Crystal record: HfTiCo2Sb2 (R3m)

The starting structure is that of TiCoSb (F-43m), with half of the Ti replaced by Hf in one ordered arrangement.

How was it computed?
Structure relaxed by PBEsol in a DFT program. Relaxed separately: the machine-learned potential MACE-MPA-0.

Computing times, on virtual CPUs of a shared Intel Xeon (Granite Rapids) server
Method | k-points | One run
PBEsol | 7×7×7 | 51 s on 2 CPUs
r2SCAN | 7×7×7 | 62 s on 1 CPU
MACE-MPA-0 | n/a | under 1 s on 1 CPU
One run is the wall time to compute the 6-atom cell from scratch, at fixed geometry with those k-points, plus any analysis of its bands, orbitals and charges, which differs between methods.

The properties listed below are for a state with no moment on Co.

What does the calculation predict?
Method | Formation energy (eV/atom) | Bulk modulus (GPa) | Shear modulus (GPa)
PBEsol | −0.726 | 156 | 85
MACE-MPA-0 | −0.643 | 152 | 68

What is known of its stability?
At 0 K, PBEsol finds no imaginary vibration at the zone centre.

Where are the atoms?
The crystal is trigonal (R3m). Its primitive cell in POSCAR format:
HfTiCo2Sb2
1.0
-4.1782 0 0
2.0891 -3.6184 0
2.0891 1.2061 6.8284
Ti Co Sb Hf
1 2 2 1
Direct
0.9989 0.4994 0.4983
0.7472 0.8736 0.6209
0.7541 0.3771 0.1312
0.4952 0.2476 0.7428
0.5042 0.7521 0.2562
0.0004 0.0002 0.0006